Relaxed structures: K3F2Br

In K3F2Br, one Br atom in 5 was replaced by S, Se or Te. All runs used one cell of 30 atoms, in which the atoms and the lattice relaxed.

K3F2Br (Immm), relaxed in r2SCAN+D4:
{"group": "Immm", "cell": {"a": 4.292, "b": 5.224, "c": 13.369}, "sites": [["Br", "2c", 0, 0, 0.5], ["F", "4i", 0, 0, 0.1902], ["K", "2a", 0, 0, 0], ["K", "4j", 0, 0.5, 0.2029]]}

K3F2Br (Immm), relaxed in r2SCAN0:
{"group": "Immm", "cell": {"a": 4.304, "b": 5.218, "c": 13.357}, "sites": [["Br", "2c", 0, 0, 0.5], ["F", "4i", 0, 0, 0.1903], ["K", "2a", 0, 0, 0], ["K", "4j", 0, 0.5, 0.2038]]}

S substituting for Br in K3F2Br (Immm), 1 in 5, spin-polarized, relaxed in HSE06:
{"group": "C2/m", "cell": {"a": 13.893, "b": 13.639, "c": 10.072, "beta": 125.77}, "sites": [["Br", "4i", 0.0988, 0, 0.8969], ["Br", "4i", 0.1955, 0.5, 0.3039], ["F", "4h", 0, 0.1875, 0.5], ["F", "8j", 0.1009, 0.3108, 0.9009], ["F", "8j", 0.1994, 0.1895, 0.2996], ["K", "2c", 0, 0, 0.5], ["K", "4g", 0, 0.2031, 0], ["K", "4i", 0.1033, 0.5, 0.9003], ["K", "4i", 0.2018, 0, 0.2956], ["K", "8j", 0.099, 0.2967, 0.4009], ["K", "8j", 0.2001, 0.2027, 0.7995], ["S", "2d", 0, 0.5, 0.5]]}

S substituting for Br in K3F2Br (Immm), 1 in 5, spin-polarized, relaxed in PBEsol:
{"group": "C2/m", "cell": {"a": 13.876, "b": 13.314, "c": 10.035, "beta": 126.58}, "sites": [["Br", "4i", 0.0984, 0, 0.8982], ["Br", "4i", 0.2015, 0.5, 0.2992], ["F", "4h", 0, 0.1933, 0.5], ["F", "8j", 0.0995, 0.3093, 0.8991], ["F", "8j", 0.201, 0.1906, 0.3002], ["K", "2c", 0, 0, 0.5], ["K", "4g", 0, 0.202, 0], ["K", "4i", 0.0992, 0.5, 0.8959], ["K", "4i", 0.2038, 0, 0.3013], ["K", "8j", 0.1012, 0.2978, 0.3984], ["K", "8j", 0.2001, 0.2019, 0.8007], ["S", "2d", 0, 0.5, 0.5]]}

S substituting for Br in K3F2Br (Immm), 1 in 5, spin-polarized, relaxed in r2SCAN:
{"group": "C2/m", "cell": {"a": 13.759, "b": 13.507, "c": 9.976, "beta": 125.74}, "sites": [["Br", "4i", 0.0984, 0, 0.8964], ["Br", "4i", 0.1954, 0.5, 0.304], ["F", "4h", 0, 0.1875, 0.5], ["F", "8j", 0.1009, 0.3106, 0.901], ["F", "8j", 0.1994, 0.1895, 0.2999], ["K", "2c", 0, 0, 0.5], ["K", "4g", 0, 0.2024, 0], ["K", "4i", 0.1034, 0.5, 0.9004], ["K", "4i", 0.202, 0, 0.2956], ["K", "8j", 0.0989, 0.2971, 0.4009], ["K", "8j", 0.2001, 0.2021, 0.7994], ["S", "2d", 0, 0.5, 0.5]]}

S substituting for Br in K3F2Br (Immm), 1 in 5, spin-polarized, relaxed in r2SCAN+D4:
{"group": "C2/m", "cell": {"a": 13.698, "b": 13.477, "c": 9.935, "beta": 125.63}, "sites": [["Br", "4i", 0.0983, 0, 0.8963], ["Br", "4i", 0.1955, 0.5, 0.3039], ["F", "4h", 0, 0.1874, 0.5], ["F", "8j", 0.1009, 0.3108, 0.9009], ["F", "8j", 0.1994, 0.1894, 0.2999], ["K", "2c", 0, 0, 0.5], ["K", "4g", 0, 0.202, 0], ["K", "4i", 0.1036, 0.5, 0.9004], ["K", "4i", 0.202, 0, 0.2956], ["K", "8j", 0.0988, 0.2976, 0.4009], ["K", "8j", 0.2001, 0.2018, 0.7993], ["S", "2d", 0, 0.5, 0.5]]}

S substituting for Br in K3F2Br (Immm), 1 in 5, spin-polarized, relaxed in r2SCAN0:
{"group": "C2/m", "cell": {"a": 13.756, "b": 13.452, "c": 9.967, "beta": 125.94}, "sites": [["Br", "4i", 0.0984, 0, 0.8967], ["Br", "4i", 0.1958, 0.5, 0.3036], ["F", "4h", 0, 0.1877, 0.5], ["F", "8j", 0.1008, 0.3106, 0.9009], ["F", "8j", 0.1995, 0.1896, 0.2998], ["K", "2c", 0, 0, 0.5], ["K", "4g", 0, 0.203, 0], ["K", "4i", 0.1035, 0.5, 0.9009], ["K", "4i", 0.2016, 0, 0.2957], ["K", "8j", 0.099, 0.2965, 0.4008], ["K", "8j", 0.2001, 0.2027, 0.7993], ["S", "2d", 0, 0.5, 0.5]]}

Se substituting for Br in K3F2Br (Immm), 1 in 5, spin-polarized, relaxed in HSE06:
{"group": "C2/m", "cell": {"a": 13.978, "b": 13.647, "c": 10.124, "beta": 126.01}, "sites": [["Br", "4i", 0.0991, 0, 0.8963], ["Br", "4i", 0.1956, 0.5, 0.3056], ["F", "4h", 0, 0.1874, 0.5], ["F", "8j", 0.1009, 0.3104, 0.9024], ["F", "8j", 0.1991, 0.1894, 0.2994], ["K", "2c", 0, 0, 0.5], ["K", "4g", 0, 0.2037, 0], ["K", "4i", 0.1046, 0.5, 0.9067], ["K", "4i", 0.1977, 0, 0.2932], ["K", "8j", 0.0993, 0.2949, 0.4001], ["K", "8j", 0.1996, 0.2048, 0.7989], ["Se", "2d", 0, 0.5, 0.5]]}

Se substituting for Br in K3F2Br (Immm), 1 in 5, spin-polarized, relaxed in PBEsol:
{"group": "C2/m", "cell": {"a": 13.981, "b": 13.293, "c": 10.1, "beta": 126.91}, "sites": [["Br", "4i", 0.0987, 0, 0.8978], ["Br", "4i", 0.2028, 0.5, 0.3005], ["F", "4h", 0, 0.1941, 0.5], ["F", "8j", 0.0993, 0.3088, 0.9002], ["F", "8j", 0.2009, 0.1908, 0.3], ["K", "2c", 0, 0, 0.5], ["K", "4g", 0, 0.2025, 0], ["K", "4i", 0.1003, 0.5, 0.9022], ["K", "4i", 0.1994, 0, 0.2991], ["K", "8j", 0.1016, 0.2963, 0.3977], ["K", "8j", 0.1996, 0.2039, 0.8003], ["Se", "2d", 0, 0.5, 0.5]]}

Se substituting for Br in K3F2Br (Immm), 1 in 5, spin-polarized, relaxed in r2SCAN:
{"group": "C2/m", "cell": {"a": 13.853, "b": 13.507, "c": 10.033, "beta": 126.03}, "sites": [["Br", "4i", 0.099, 0, 0.8961], ["Br", "4i", 0.1959, 0.5, 0.3061], ["F", "4h", 0, 0.1874, 0.5], ["F", "8j", 0.1008, 0.3103, 0.9025], ["F", "8j", 0.1992, 0.1895, 0.2996], ["K", "2c", 0, 0, 0.5], ["K", "4g", 0, 0.2027, 0], ["K", "4i", 0.1045, 0.5, 0.9069], ["K", "4i", 0.1978, 0, 0.2929], ["K", "8j", 0.0992, 0.2951, 0.4], ["K", "8j", 0.1995, 0.2043, 0.7988], ["Se", "2d", 0, 0.5, 0.5]]}

Se substituting for Br in K3F2Br (Immm), 1 in 5, spin-polarized, relaxed in r2SCAN+D4:
{"group": "C2/m", "cell": {"a": 13.793, "b": 13.475, "c": 9.993, "beta": 125.93}, "sites": [["Br", "4i", 0.099, 0, 0.8961], ["Br", "4i", 0.196, 0.5, 0.3061], ["F", "4h", 0, 0.1873, 0.5], ["F", "8j", 0.1008, 0.3103, 0.9025], ["F", "8j", 0.1992, 0.1893, 0.2996], ["K", "2c", 0, 0, 0.5], ["K", "4g", 0, 0.2023, 0], ["K", "4i", 0.1045, 0.5, 0.9069], ["K", "4i", 0.1979, 0, 0.2931], ["K", "8j", 0.0992, 0.2955, 0.4], ["K", "8j", 0.1996, 0.2039, 0.7988], ["Se", "2d", 0, 0.5, 0.5]]}

Se substituting for Br in K3F2Br (Immm), 1 in 5, spin-polarized, relaxed in r2SCAN0:
{"group": "C2/m", "cell": {"a": 13.851, "b": 13.45, "c": 10.026, "beta": 126.24}, "sites": [["Br", "4i", 0.0991, 0, 0.8964], ["Br", "4i", 0.1963, 0.5, 0.3056], ["F", "4h", 0, 0.1877, 0.5], ["F", "8j", 0.1007, 0.3101, 0.9023], ["F", "8j", 0.1993, 0.1895, 0.2996], ["K", "2c", 0, 0, 0.5], ["K", "4g", 0, 0.2034, 0], ["K", "4i", 0.1044, 0.5, 0.9073], ["K", "4i", 0.1975, 0, 0.2932], ["K", "8j", 0.0993, 0.2945, 0.3999], ["K", "8j", 0.1995, 0.205, 0.7988], ["Se", "2d", 0, 0.5, 0.5]]}

Te substituting for Br in K3F2Br (Immm), 1 in 5, spin-polarized, relaxed in HSE06:
{"group": "C2/m", "cell": {"a": 14.165, "b": 13.658, "c": 10.236, "beta": 126.63}, "sites": [["Br", "4i", 0.0998, 0, 0.8956], ["Br", "4i", 0.1962, 0.5, 0.3087], ["F", "4h", 0, 0.1874, 0.5], ["F", "8j", 0.1009, 0.3098, 0.9052], ["F", "8j", 0.1986, 0.1892, 0.2989], ["K", "2c", 0, 0, 0.5], ["K", "4g", 0, 0.2048, 0], ["K", "4i", 0.1064, 0.5, 0.9175], ["K", "4i", 0.1906, 0, 0.2891], ["K", "8j", 0.0999, 0.2909, 0.3984], ["K", "8j", 0.1985, 0.2094, 0.798], ["Te", "2d", 0, 0.5, 0.5]]}

Te substituting for Br in K3F2Br (Immm), 1 in 5, spin-polarized, relaxed in PBEsol:
{"group": "C2/m", "cell": {"a": 14.204, "b": 13.249, "c": 10.237, "beta": 127.66}, "sites": [["Br", "4i", 0.0995, 0, 0.8974], ["Br", "4i", 0.2055, 0.5, 0.3038], ["F", "4h", 0, 0.1956, 0.5], ["F", "8j", 0.0989, 0.3079, 0.9021], ["F", "8j", 0.2007, 0.191, 0.2996], ["K", "2c", 0, 0, 0.5], ["K", "4g", 0, 0.2037, 0], ["K", "4i", 0.1021, 0.5, 0.9126], ["K", "4i", 0.1923, 0, 0.2961], ["K", "8j", 0.1024, 0.2927, 0.3962], ["K", "8j", 0.1988, 0.2082, 0.7997], ["Te", "2d", 0, 0.5, 0.5]]}

Te substituting for Br in K3F2Br (Immm), 1 in 5, spin-polarized, relaxed in r2SCAN:
{"group": "C2/m", "cell": {"a": 14.076, "b": 13.494, "c": 10.167, "beta": 126.83}, "sites": [["Br", "4i", 0.1004, 0, 0.8961], ["Br", "4i", 0.197, 0.5, 0.3101], ["F", "4h", 0, 0.1875, 0.5], ["F", "8j", 0.1004, 0.3094, 0.9052], ["F", "8j", 0.1991, 0.1893, 0.2991], ["K", "2c", 0, 0, 0.5], ["K", "4g", 0, 0.2038, 0], ["K", "4i", 0.106, 0.5, 0.9182], ["K", "4i", 0.1903, 0, 0.2884], ["K", "8j", 0.0999, 0.2904, 0.3984], ["K", "8j", 0.1983, 0.2095, 0.798], ["Te", "2d", 0, 0.5, 0.5]]}

Te substituting for Br in K3F2Br (Immm), 1 in 5, spin-polarized, relaxed in r2SCAN+D4:
{"group": "C2/m", "cell": {"a": 14.016, "b": 13.459, "c": 10.127, "beta": 126.75}, "sites": [["Br", "4i", 0.1004, 0, 0.896], ["Br", "4i", 0.1972, 0.5, 0.31], ["F", "4h", 0, 0.1875, 0.5], ["F", "8j", 0.1003, 0.3094, 0.9052], ["F", "8j", 0.1992, 0.1892, 0.2991], ["K", "2c", 0, 0, 0.5], ["K", "4g", 0, 0.2031, 0], ["K", "4i", 0.1055, 0.5, 0.9181], ["K", "4i", 0.1904, 0, 0.2886], ["K", "8j", 0.0999, 0.2906, 0.3984], ["K", "8j", 0.1984, 0.2089, 0.7981], ["Te", "2d", 0, 0.5, 0.5]]}

Te substituting for Br in K3F2Br (Immm), 1 in 5, spin-polarized, relaxed in r2SCAN0:
{"group": "C2/m", "cell": {"a": 14.071, "b": 13.438, "c": 10.16, "beta": 127.05}, "sites": [["Br", "4i", 0.1004, 0, 0.8963], ["Br", "4i", 0.1974, 0.5, 0.3095], ["F", "4h", 0, 0.1878, 0.5], ["F", "8j", 0.1003, 0.3093, 0.9051], ["F", "8j", 0.1991, 0.1894, 0.2992], ["K", "2c", 0, 0, 0.5], ["K", "4g", 0, 0.2045, 0], ["K", "4i", 0.1057, 0.5, 0.9184], ["K", "4i", 0.1901, 0, 0.2887], ["K", "8j", 0.1, 0.2897, 0.3984], ["K", "8j", 0.1984, 0.2102, 0.7981], ["Te", "2d", 0, 0.5, 0.5]]}
